Relaxed structures: BaMg4Ga2Si

In BaMg4Ga2Si, every Si atom was replaced by Al, Sn or Pb. Each began in the structure of BaMg4Ga2Si, and the atoms and the lattice relaxed within its symmetry.

BaMg4Ga2Si (P4/mmm), relaxed in vdW-DF3-opt1 (Quantum ESPRESSO):
{"group": "P4/mmm", "cell": {"a": 4.578, "c": 8.948}, "sites": [["Ba", "1a", 0, 0, 0], ["Ga", "2h", 0.5, 0.5, 0.1394], ["Mg", "4i", 0, 0.5, 0.3232], ["Si", "1b", 0, 0, 0.5]]}

BaMg4Ga2Si (P4/mmm), relaxed in LDA (GPAW):
{"group": "P4/mmm", "cell": {"a": 4.529, "c": 8.848}, "sites": [["Ba", "1a", 0, 0, 0], ["Ga", "2h", 0.5, 0.5, 0.1392], ["Mg", "4i", 0, 0.5, 0.3234], ["Si", "1b", 0, 0, 0.5]]}

BaMg4Ga2Si (P4/mmm), relaxed in r2SCAN+rVV10 (our DFT code):
{"group": "P4/mmm", "cell": {"a": 4.595, "c": 8.98}, "sites": [["Ba", "1a", 0, 0, 0], ["Ga", "2h", 0.5, 0.5, 0.1388], ["Mg", "4i", 0, 0.5, 0.3238], ["Si", "1b", 0, 0, 0.5]]}

BaMg4Ga2Al (P4/mmm), relaxed in PBEsol (our DFT code):
{"group": "P4/mmm", "cell": {"a": 4.659, "c": 9.038}, "sites": [["Al", "1b", 0, 0, 0.5], ["Ba", "1a", 0, 0, 0], ["Ga", "2h", 0.5, 0.5, 0.1377], ["Mg", "4i", 0, 0.5, 0.3195]]}

BaMg4Ga2Al (P4/mmm), relaxed in vdW-DF3-opt1 (Quantum ESPRESSO):
{"group": "P4/mmm", "cell": {"a": 4.658, "c": 9.033}, "sites": [["Al", "1b", 0, 0, 0.5], ["Ba", "1a", 0, 0, 0], ["Ga", "2h", 0.5, 0.5, 0.1387], ["Mg", "4i", 0, 0.5, 0.32]]}

BaMg4Ga2Al (P4/mmm), relaxed in HSE06 (our DFT code):
{"group": "P4/mmm", "cell": {"a": 4.709, "c": 9.107}, "sites": [["Al", "1b", 0, 0, 0.5], ["Ba", "1a", 0, 0, 0], ["Ga", "2h", 0.5, 0.5, 0.1382], ["Mg", "4i", 0, 0.5, 0.3209]]}

BaMg4Ga2Sn (P4/mmm), relaxed in PBEsol (our DFT code):
{"group": "P4/mmm", "cell": {"a": 4.698, "c": 9.134}, "sites": [["Ba", "1a", 0, 0, 0], ["Ga", "2h", 0.5, 0.5, 0.1355], ["Mg", "4i", 0, 0.5, 0.3108], ["Sn", "1b", 0, 0, 0.5]]}

BaMg4Ga2Sn (P4/mmm), relaxed in vdW-DF3-opt1 (Quantum ESPRESSO):
{"group": "P4/mmm", "cell": {"a": 4.696, "c": 9.129}, "sites": [["Ba", "1a", 0, 0, 0], ["Ga", "2h", 0.5, 0.5, 0.1363], ["Mg", "4i", 0, 0.5, 0.3108], ["Sn", "1b", 0, 0, 0.5]]}

BaMg4Ga2Sn (P4/mmm), relaxed in HSE06 (our DFT code):
{"group": "P4/mmm", "cell": {"a": 4.743, "c": 9.228}, "sites": [["Ba", "1a", 0, 0, 0], ["Ga", "2h", 0.5, 0.5, 0.1348], ["Mg", "4i", 0, 0.5, 0.3127], ["Sn", "1b", 0, 0, 0.5]]}

BaMg4Ga2Pb (P4/mmm), relaxed in PBEsol (our DFT code):
{"group": "P4/mmm", "cell": {"a": 4.722, "c": 9.189}, "sites": [["Ba", "1a", 0, 0, 0], ["Ga", "2h", 0.5, 0.5, 0.135], ["Mg", "4i", 0, 0.5, 0.3077], ["Pb", "1b", 0, 0, 0.5]]}

BaMg4Ga2Pb (P4/mmm), relaxed in vdW-DF3-opt1 (Quantum ESPRESSO):
{"group": "P4/mmm", "cell": {"a": 4.721, "c": 9.183}, "sites": [["Ba", "1a", 0, 0, 0], ["Ga", "2h", 0.5, 0.5, 0.1359], ["Mg", "4i", 0, 0.5, 0.3077], ["Pb", "1b", 0, 0, 0.5]]}

BaMg4Ga2Pb (P4/mmm), relaxed in LDA (GPAW):
{"group": "P4/mmm", "cell": {"a": 4.665, "c": 9.069}, "sites": [["Ba", "1a", 0, 0, 0], ["Ga", "2h", 0.5, 0.5, 0.136], ["Mg", "4i", 0, 0.5, 0.3084], ["Pb", "1b", 0, 0, 0.5]]}

BaMg4Ga2Pb (P4/mmm), relaxed in r2SCAN+rVV10 (our DFT code):
{"group": "P4/mmm", "cell": {"a": 4.739, "c": 9.186}, "sites": [["Ba", "1a", 0, 0, 0], ["Ga", "2h", 0.5, 0.5, 0.1356], ["Mg", "4i", 0, 0.5, 0.3093], ["Pb", "1b", 0, 0, 0.5]]}

BaMg4Ga2Pb (P4/mmm), relaxed in HSE06 (our DFT code):
{"group": "P4/mmm", "cell": {"a": 4.768, "c": 9.273}, "sites": [["Ba", "1a", 0, 0, 0], ["Ga", "2h", 0.5, 0.5, 0.1347], ["Mg", "4i", 0, 0.5, 0.31], ["Pb", "1b", 0, 0, 0.5]]}
